Relaxed structures: Ce2CoNiN

In Ce2CoNiN, every Co atom was replaced by Fe or Zn. Each began in the structure of Ce2CoNiN, and the atoms and the lattice relaxed within its symmetry.

Ce2CoNiN (P4/mmm), spin-polarized, relaxed in WC (GPAW):
{"group": "P4/mmm", "cell": {"a": 4.855, "c": 3.583}, "sites": [["Ce", "2e", 0, 0.5, 0.5], ["Co", "1a", 0, 0, 0], ["N", "1b", 0, 0, 0.5], ["Ni", "1c", 0.5, 0.5, 0]]}

Ce2FeNiN (P4/mmm), unstable to distortion according to a learned potential, relaxed in r2SCAN (our DFT code):
{"group": "P4/mmm", "cell": {"a": 4.946, "c": 3.526}, "sites": [["Ce", "2e", 0, 0.5, 0.5], ["Fe", "1a", 0, 0, 0], ["N", "1b", 0, 0, 0.5], ["Ni", "1c", 0.5, 0.5, 0]]}

Ce2FeNiN (P4/mmm), unstable to distortion according to a learned potential, relaxed in rMS-RPBEl (VASP):
{"group": "P4/mmm", "cell": {"a": 4.917, "c": 3.546}, "sites": [["Ce", "2e", 0, 0.5, 0.5], ["Fe", "1a", 0, 0, 0], ["N", "1b", 0, 0, 0.5], ["Ni", "1c", 0.5, 0.5, 0]]}

Ce2FeNiN (P4/mmm), unstable to distortion according to a learned potential, relaxed in HSE06 (our DFT code):
{"group": "P4/mmm", "cell": {"a": 4.871, "c": 3.515}, "sites": [["Ce", "2e", 0, 0.5, 0.5], ["Fe", "1a", 0, 0, 0], ["N", "1b", 0, 0, 0.5], ["Ni", "1c", 0.5, 0.5, 0]]}

Ce2ZnNiN (P4/mmm), unstable to distortion according to a learned potential, relaxed in r2SCAN (our DFT code):
{"group": "P4/mmm", "cell": {"a": 4.81, "c": 3.959}, "sites": [["Ce", "2e", 0, 0.5, 0.5], ["N", "1b", 0, 0, 0.5], ["Ni", "1c", 0.5, 0.5, 0], ["Zn", "1a", 0, 0, 0]]}

Ce2ZnNiN (P4/mmm), unstable to distortion according to a learned potential, relaxed in rMS-RPBEl (VASP):
{"group": "P4/mmm", "cell": {"a": 4.785, "c": 3.986}, "sites": [["Ce", "2e", 0, 0.5, 0.5], ["N", "1b", 0, 0, 0.5], ["Ni", "1c", 0.5, 0.5, 0], ["Zn", "1a", 0, 0, 0]]}

Ce2ZnNiN (P4/mmm), unstable to distortion according to a learned potential, relaxed in HSE06 (our DFT code):
{"group": "P4/mmm", "cell": {"a": 4.72, "c": 4.018}, "sites": [["Ce", "2e", 0, 0.5, 0.5], ["N", "1b", 0, 0, 0.5], ["Ni", "1c", 0.5, 0.5, 0], ["Zn", "1a", 0, 0, 0]]}
